Relaxed structures: SiGeC2

One point defect at a time was put into SiGeC2: Ge-on-C antisite (next to 2 Ge and 2 Si); C vacancy (next to 4 Ge); C vacancy (next to 4 Si). The perfect cell has 32 atoms. Its lattice was held, and the atoms relaxed.

SiGeC2 (P-4m2), relaxed in r2SCAN (VASP):
{"group": "P-4m2", "cell": {"a": 3.156, "c": 8.92}, "sites": [["C", "1b", 0.5, 0.5, 0], ["C", "1c", 0.5, 0.5, 0.5], ["C", "2e", 0, 0, 0.238], ["Ge", "2g", 0, 0.5, 0.6301], ["Si", "2g", 0, 0.5, 0.1199]]}

A neutral Ge-on-C antisite (next to 2 Ge and 2 Si) in SiGeC2 (P-4m2), 32-atom cell, relaxed in r2SCAN (VASP):
32
Lattice="0 6.3118 0 -6.3118 0 0 3.1559 3.1559 8.9198" pbc="T T T"
Ge -4.724 3.156 1.061
Ge -1.588 3.156 1.061
Ge -4.569 6.312 1.24
Ge -1.743 6.312 1.24
C -4.691 1.629 2.287
C -1.621 1.629 2.287
C -4.691 4.683 2.287
C -1.621 4.683 2.287
Ge 0 1.597 3.373
Ge 0 4.714 3.373
Ge -3.156 1.63 3.467
Ge -3.156 4.682 3.467
C 0 6.312 4.477
C 0 3.156 4.567
C -3.156 6.312 4.566
C -3.156 3.156 4.661
Si -1.53 6.312 5.546
Si 1.53 6.312 5.546
Si -1.561 3.156 5.636
Si 1.561 3.156 5.636
C -1.532 4.776 6.63
C 1.532 4.776 6.63
C -1.532 7.847 6.63
C 1.532 7.847 6.63
Si -3.156 4.916 7.591
Si -3.156 7.707 7.591
Si 0 4.745 7.761
Si 0 7.878 7.761
Ge -3.156 3.156 8.834
C 0 3.156 8.815
C -3.156 6.312 8.805
C 0 6.312 8.812

A neutral Ge-on-C antisite (next to 2 Ge and 2 Si) in SiGeC2 (P-4m2), 32-atom cell, relaxed in PBEsol (VASP):
32
Lattice="0 6.3117 0 -6.3117 0 0 3.1559 3.1559 8.9122" pbc="T T T"
Ge -4.725 3.156 1.061
Ge -1.587 3.156 1.061
Ge -4.565 6.312 1.25
Ge -1.747 6.312 1.25
C -4.69 1.631 2.286
C -1.621 1.631 2.286
C -4.69 4.681 2.286
C -1.621 4.681 2.286
Ge 0 1.6 3.367
Ge 0 4.711 3.367
Ge -3.156 1.631 3.467
Ge -3.156 4.681 3.467
C 0 6.312 4.462
C 0 3.156 4.56
C -3.156 6.312 4.559
C -3.156 3.156 4.66
Si -1.528 6.312 5.538
Si 1.528 6.312 5.538
Si -1.558 3.156 5.635
Si 1.558 3.156 5.635
C -1.528 4.777 6.623
C 1.528 4.777 6.623
C -1.528 7.846 6.623
C 1.528 7.846 6.623
Si -3.156 4.927 7.575
Si -3.156 7.696 7.575
Si 0 4.745 7.756
Si 0 7.878 7.756
Ge -3.156 3.156 8.818
C 0 3.156 8.81
C -3.156 6.312 8.807
C 0 6.312 8.81

A neutral C vacancy (next to 4 Ge) in SiGeC2 (P-4m2), 32-atom cell, relaxed in r2SCAN (VASP):
{"group": "I-4m2", "cell": {"a": 6.312, "c": 17.84}, "sites": [["C", "2b", 0, 0, 0.5], ["C", "2c", 0, 0.5, 0.25], ["C", "2d", 0, 0.5, 0.75], ["C", "4e", 0, 0, 0.2495], ["C", "4f", 0, 0.5, 0.0015], ["C", "16j", 0.2491, 0.2496, 0.3687], ["Ge", "8i", 0, 0.2489, 0.4345], ["Ge", "8i", 0, 0.2494, 0.9352], ["Si", "8i", 0, 0.25, 0.19], ["Si", "8i", 0, 0.2508, 0.6902]]}

A neutral C vacancy (next to 4 Ge) in SiGeC2 (P-4m2), 32-atom cell, relaxed in PBEsol (VASP):
{"group": "I-4m2", "cell": {"a": 6.312, "c": 17.824}, "sites": [["C", "2b", 0, 0, 0.5], ["C", "2c", 0, 0.5, 0.25], ["C", "2d", 0, 0.5, 0.75], ["C", "4e", 0, 0, 0.2497], ["C", "4f", 0, 0.5, 0.0017], ["C", "16j", 0.2495, 0.2498, 0.3691], ["Ge", "8i", 0, 0.2489, 0.4346], ["Ge", "8i", 0, 0.2493, 0.9357], ["Si", "8i", 0, 0.2499, 0.19], ["Si", "8i", 0, 0.2512, 0.69]]}

A neutral C vacancy (next to 4 Si) in SiGeC2 (P-4m2), 32-atom cell, relaxed in r2SCAN (VASP):
{"group": "I-4m2", "cell": {"a": 6.312, "c": 17.84}, "sites": [["C", "2a", 0, 0, 0], ["C", "2b", 0, 0, 0.5], ["C", "2d", 0, 0.5, 0.75], ["C", "4e", 0, 0, 0.2527], ["C", "4f", 0, 0.5, 0], ["C", "16j", 0.2483, 0.2502, 0.1317], ["Ge", "8i", 0, 0.2485, 0.9347], ["Ge", "8i", 0, 0.251, 0.4346], ["Si", "8i", 0, 0.2455, 0.1935], ["Si", "8i", 0, 0.2509, 0.6895]]}

A neutral C vacancy (next to 4 Si) in SiGeC2 (P-4m2), 32-atom cell, relaxed in PBEsol (VASP):
{"group": "I-4m2", "cell": {"a": 6.312, "c": 17.824}, "sites": [["C", "2a", 0, 0, 0], ["C", "2b", 0, 0, 0.5], ["C", "2d", 0, 0.5, 0.75], ["C", "4e", 0, 0, 0.2527], ["C", "4f", 0, 0.5, 0.5002], ["C", "16j", 0.2479, 0.2506, 0.1316], ["Ge", "8i", 0, 0.2482, 0.9346], ["Ge", "8i", 0, 0.251, 0.4348], ["Si", "8i", 0, 0.2475, 0.1939], ["Si", "8i", 0, 0.2508, 0.6895]]}
